Computed properties of Y3LuTe2SeS (Pm)

This crystal was modelled from La4Te2SeS (P2/m) by replacing 25% of the La by Lu in an ordered pattern, then replacing La by Y.

Structure relaxed by PBEsol in the program VASP. Also run on that structure: the hybrid HSE06 (our DFT code). Relaxed separately: the machine-learned potential MACE-MPA-0.

Computing times, on virtual CPUs of a shared Intel Xeon server
Method | k-points | One run
PBEsol (VASP) | 5×9×5 | not given
r2SCAN (our DFT code) | 5×9×5 | 4.1 min on 1 CPU
HSE06 (our DFT code) | 4×7×4 | 9.7 min on 4 CPUs
HISS (our DFT code) | 3×5×3 | 5.9 min on 2 CPUs
MACE-MPA-0 | n/a | under 1 s on 1 CPU
One run is the wall time to compute the 8-atom cell from scratch, at fixed geometry with those k-points, plus any analysis of its bands, orbitals and charges, which differs between methods.

The formation energy's elemental references include the S8 molecule. HSE06 tends to make a metal's bands too wide and its moments too large, so a GGA is often nearer to measurement. The density of states is a broadened average over interpolated bands, and can be 20% or more from the value at the Fermi level itself.

The crystal is monoclinic (Pm). Its primitive cell in POSCAR format:
Y3LuTe2SeS
1.0
7.0814 0 0.0133
0 4.0364 0
-2.3276 0 6.8362
S Se Te Lu Y
1 1 2 1 3
Direct
0.4977 0 0.5026
0.0049 0.5 0.5058
0.003 0 0.9974
0.4941 0.5 0.995
0.2504 0 0.708
0.7501 0 0.2901
0.2752 0.5 0.294
0.7246 0.5 0.707

Property | Method and value
Formation energy (eV/atom) | PBEsol gives −1.647, MACE-MPA-0 gives −1.591
Volume per atom (Å³) | PBEsol gives 24.44, MACE-MPA-0 gives 25.58
Bulk modulus (GPa) | MACE-MPA-0 gives 68
Density of states at E_F (states/eV per atom) | PBEsol gives 0.36, HSE06 gives 0.26

It has no band gap in PBEsol, and the states at the Fermi level are mainly Y d. It has none in HSE06 either.

At 0 K, MACE-MPA-0 finds no imaginary vibration in a supercell of 16 atoms.